Relaxed structures: Gd3S2F4

A uniaxial stress strained Gd3S2F4 along [001]. Positive strain is tensile. The atoms and the rest of the lattice relaxed, so that the only stress is the imposed one.

Gd3S2F4 (I4/mmm), spin-polarized, unstable to distortion according to a learned potential, relaxed in PBEsol:
{"group": "I4/mmm", "cell": {"a": 3.869, "c": 19.344}, "sites": [["F", "8g", 0, 0.5, 0.0677], ["Gd", "2a", 0, 0, 0], ["Gd", "4e", 0, 0, 0.3369], ["S", "4e", 0, 0, 0.1941]]}

Gd3S2F4 (I4/mmm), spin-polarized, unstable to distortion according to a learned potential, relaxed in HSE06:
{"group": "I4/mmm", "cell": {"a": 3.875, "c": 19.955}, "sites": [["F", "8g", 0, 0.5, 0.064], ["Gd", "2a", 0, 0, 0], ["Gd", "4e", 0, 0, 0.3309], ["S", "4e", 0, 0, 0.1925]]}

Gd3S2F4 (I4/mmm), spin-polarized, unstable to distortion according to a learned potential, relaxed in HSEsol:
{"group": "I4/mmm", "cell": {"a": 3.84, "c": 19.633}, "sites": [["F", "8g", 0, 0.5, 0.0644], ["Gd", "2a", 0, 0, 0], ["Gd", "4e", 0, 0, 0.3318], ["S", "4e", 0, 0, 0.1922]]}

Gd3S2F4 (I4/mmm), -3% uniaxial strain along [001], spin-polarized, relaxed in PBEsol:
{"group": "I4/mmm", "cell": {"a": 3.903, "c": 18.762}, "sites": [["F", "8g", 0, 0.5, 0.0682], ["Gd", "2a", 0, 0, 0], ["Gd", "4e", 0, 0, 0.337], ["S", "4e", 0, 0, 0.1928]]}

Gd3S2F4 (I4/mmm), -3% uniaxial strain along [001], spin-polarized, relaxed in HSE06:
{"group": "I4/mmm", "cell": {"a": 3.898, "c": 19.366}, "sites": [["F", "8g", 0, 0.5, 0.0647], ["Gd", "2a", 0, 0, 0], ["Gd", "4e", 0, 0, 0.3313], ["S", "4e", 0, 0, 0.1911]]}

Gd3S2F4 (I4/mmm), -3% uniaxial strain along [001], spin-polarized, relaxed in HSEsol:
{"group": "I4/mmm", "cell": {"a": 3.863, "c": 19.051}, "sites": [["F", "8g", 0, 0.5, 0.0651], ["Gd", "2a", 0, 0, 0], ["Gd", "4e", 0, 0, 0.3321], ["S", "4e", 0, 0, 0.1908]]}

Gd3S2F4 (I4/mmm), -1.5% uniaxial strain along [001], spin-polarized, relaxed in PBEsol:
{"group": "I4/mmm", "cell": {"a": 3.885, "c": 19.052}, "sites": [["F", "8g", 0, 0.5, 0.0679], ["Gd", "2a", 0, 0, 0], ["Gd", "4e", 0, 0, 0.3369], ["S", "4e", 0, 0, 0.1935]]}

Gd3S2F4 (I4/mmm), -1.5% uniaxial strain along [001], spin-polarized, relaxed in HSE06:
{"group": "I4/mmm", "cell": {"a": 3.886, "c": 19.666}, "sites": [["F", "8g", 0, 0.5, 0.0643], ["Gd", "2a", 0, 0, 0], ["Gd", "4e", 0, 0, 0.3311], ["S", "4e", 0, 0, 0.1918]]}

Gd3S2F4 (I4/mmm), -1.5% uniaxial strain along [001], spin-polarized, relaxed in HSEsol:
{"group": "I4/mmm", "cell": {"a": 3.851, "c": 19.345}, "sites": [["F", "8g", 0, 0.5, 0.0647], ["Gd", "2a", 0, 0, 0], ["Gd", "4e", 0, 0, 0.3319], ["S", "4e", 0, 0, 0.1916]]}

Gd3S2F4 (I4/mmm), +1.5% uniaxial strain along [001], spin-polarized, relaxed in PBEsol:
{"group": "I4/mmm", "cell": {"a": 3.854, "c": 19.633}, "sites": [["F", "8g", 0, 0.5, 0.0674], ["Gd", "2a", 0, 0, 0], ["Gd", "4e", 0, 0, 0.3369], ["S", "4e", 0, 0, 0.1946]]}

Gd3S2F4 (I4/mmm), +1.5% uniaxial strain along [001], spin-polarized, relaxed in HSE06:
{"group": "I4/mmm", "cell": {"a": 3.865, "c": 20.265}, "sites": [["F", "8g", 0, 0.5, 0.0636], ["Gd", "2a", 0, 0, 0], ["Gd", "4e", 0, 0, 0.3308], ["S", "4e", 0, 0, 0.1931]]}

Gd3S2F4 (I4/mmm), +1.5% uniaxial strain along [001], spin-polarized, relaxed in HSEsol:
{"group": "I4/mmm", "cell": {"a": 3.828, "c": 19.934}, "sites": [["F", "8g", 0, 0.5, 0.064], ["Gd", "2a", 0, 0, 0], ["Gd", "4e", 0, 0, 0.3316], ["S", "4e", 0, 0, 0.1928]]}

Gd3S2F4 (I4/mmm), +3% uniaxial strain along [001], spin-polarized, relaxed in PBEsol:
{"group": "I4/mmm", "cell": {"a": 3.84, "c": 19.923}, "sites": [["F", "8g", 0, 0.5, 0.0671], ["Gd", "2a", 0, 0, 0], ["Gd", "4e", 0, 0, 0.3369], ["S", "4e", 0, 0, 0.1951]]}

Gd3S2F4 (I4/mmm), +3% uniaxial strain along [001], spin-polarized, relaxed in HSE06:
{"group": "I4/mmm", "cell": {"a": 3.857, "c": 20.564}, "sites": [["F", "8g", 0, 0.5, 0.0631], ["Gd", "2a", 0, 0, 0], ["Gd", "4e", 0, 0, 0.3308], ["S", "4e", 0, 0, 0.1936]]}

Gd3S2F4 (I4/mmm), +3% uniaxial strain along [001], spin-polarized, relaxed in HSEsol:
{"group": "I4/mmm", "cell": {"a": 3.821, "c": 20.229}, "sites": [["F", "8g", 0, 0.5, 0.0636], ["Gd", "2a", 0, 0, 0], ["Gd", "4e", 0, 0, 0.3316], ["S", "4e", 0, 0, 0.1935]]}

Gd3S2F4 (I4/mmm), +3% uniaxial strain along [001], other dimensions held, spin-polarized, relaxed in PBEsol:
{"group": "I4/mmm", "cell": {"a": 3.869, "c": 19.923}, "sites": [["F", "8g", 0, 0.5, 0.0668], ["Gd", "2a", 0, 0, 0], ["Gd", "4e", 0, 0, 0.3367], ["S", "4e", 0, 0, 0.1948]]}

Gd3S2F4 (I4/mmm), +3% uniaxial strain along [001], other dimensions held, spin-polarized, relaxed in HSE06:
{"group": "I4/mmm", "cell": {"a": 3.876, "c": 20.564}, "sites": [["F", "8g", 0, 0.5, 0.063], ["Gd", "2a", 0, 0, 0], ["Gd", "4e", 0, 0, 0.3306], ["S", "4e", 0, 0, 0.1934]]}

Gd3S2F4 (I4/mmm), +3% uniaxial strain along [001], other dimensions held, spin-polarized, relaxed in HSEsol:
{"group": "I4/mmm", "cell": {"a": 3.84, "c": 20.229}, "sites": [["F", "8g", 0, 0.5, 0.0635], ["Gd", "2a", 0, 0, 0], ["Gd", "4e", 0, 0, 0.3313], ["S", "4e", 0, 0, 0.1932]]}
